Relaxed structures: ZnTiO3

Films of ZnTiO3 were cut with (0001) or (10-11) faces. Each has the bulk's composition, and bare surfaces. Indices refer to the conventional cell of the ordered crystal (R-3). On the hexagonal axes of the simpler crystal in which Ti and Zn aren't told apart, (0001) is of the type {0001}. The in-plane lattice was held at the bulk's, and all atoms relaxed.

The (10-11) surface of ZnTiO3 (R-3), 8.4 Å film, relaxed in PBEsol (Quantum ESPRESSO):
20
Lattice="5.4592 0.0002 0 -2.3489 4.4863 0 0 0 20.8381" pbc="T T F"
O 2 2.159 6.492
Zn 1.925 3.935 7.151
O -0.574 1.318 7.412
Ti 1.318 1.007 7.604
O 0.14 4.052 7.853
O 3.263 3.631 8.674
Ti -0.744 2.565 8.875
O 1.228 1.914 9.192
Zn 1.874 3.844 10.057
O 4.025 1.323 10.216
O -0.154 3.562 10.622
Zn 1.997 1.041 10.781
O 2.644 2.971 11.646
Ti -0.844 2.32 11.963
O 0.608 1.254 12.164
O 3.731 0.833 12.985
Ti 2.554 3.878 13.234
O -1.014 3.566 13.426
Zn 1.946 0.95 13.687
O 1.871 2.726 14.346
